Orthorhombic TiCoIrAl from first principles

This crystal was built from TiCoPtAl (Pmmm; itself made from TiCo by substitution) by replacing Pt by Ir.

Method
Structure relaxed by PBE in the program Quantum ESPRESSO. Also run on that structure: LAK (VASP). Relaxed separately: the machine-learned potential MACE-MPA-0 and PBEsol (VASP).

Computing times, on virtual CPUs of a shared server
Method | k-points | One run
PBE (Quantum ESPRESSO) | 11×9×9 | 2.5 min on 2 CPUs
PBEsol (VASP) | 11×9×9 | not given
LAK (VASP) | 11×9×9 | not given
MACE-MPA-0 | n/a | under 1 s on 1 CPU
One run is the wall time to compute the 4-atom cell from scratch, at fixed geometry with those k-points, plus any analysis of its bands, orbitals and charges, which differs between methods.

The density of states is a broadened average over interpolated bands, and can be 20% or more from the value at the Fermi level itself. The properties listed below are for a state with no moment on Co. The Fermi velocity is from interpolated bands, which at times puts it 10 to 20% too low.

Structure
The crystal is orthorhombic (Pmmm). Its primitive cell in fractional coordinates:
a, b, c = 3.306, 4.074, 4.031 Å; α, β, γ = 90°, 90°, 90°
Al 0 0.5 0.5
Ti 0 0 0
Co 0.5 0 0.5
Ir 0.5 0.5 0

Properties
Formation energy (eV/atom): PBE gives −0.696, MACE-MPA-0 gives −0.724, PBEsol gives −0.724
Volume per atom (Å³): PBE gives 13.57, MACE-MPA-0 gives 13.54, PBEsol gives 13.16
Bulk modulus (GPa): MACE-MPA-0 gives 214
Density of states at E_F (states/eV per atom): PBE gives 0.53, LAK gives 0.35, PBEsol gives 0.54
Highest phonon at Γ (cm⁻¹): MACE-MPA-0 gives 345
Mean Fermi velocity (10⁵ m/s): PBE gives 3.7, LAK gives 4.8, PBEsol gives 3.7

It has no band gap in PBE, and the states at the Fermi level are mainly Co d and Ti d.

Stability
At 0 K, local-orbital revPBE in the program SIESTA finds no imaginary vibration at the zone centre.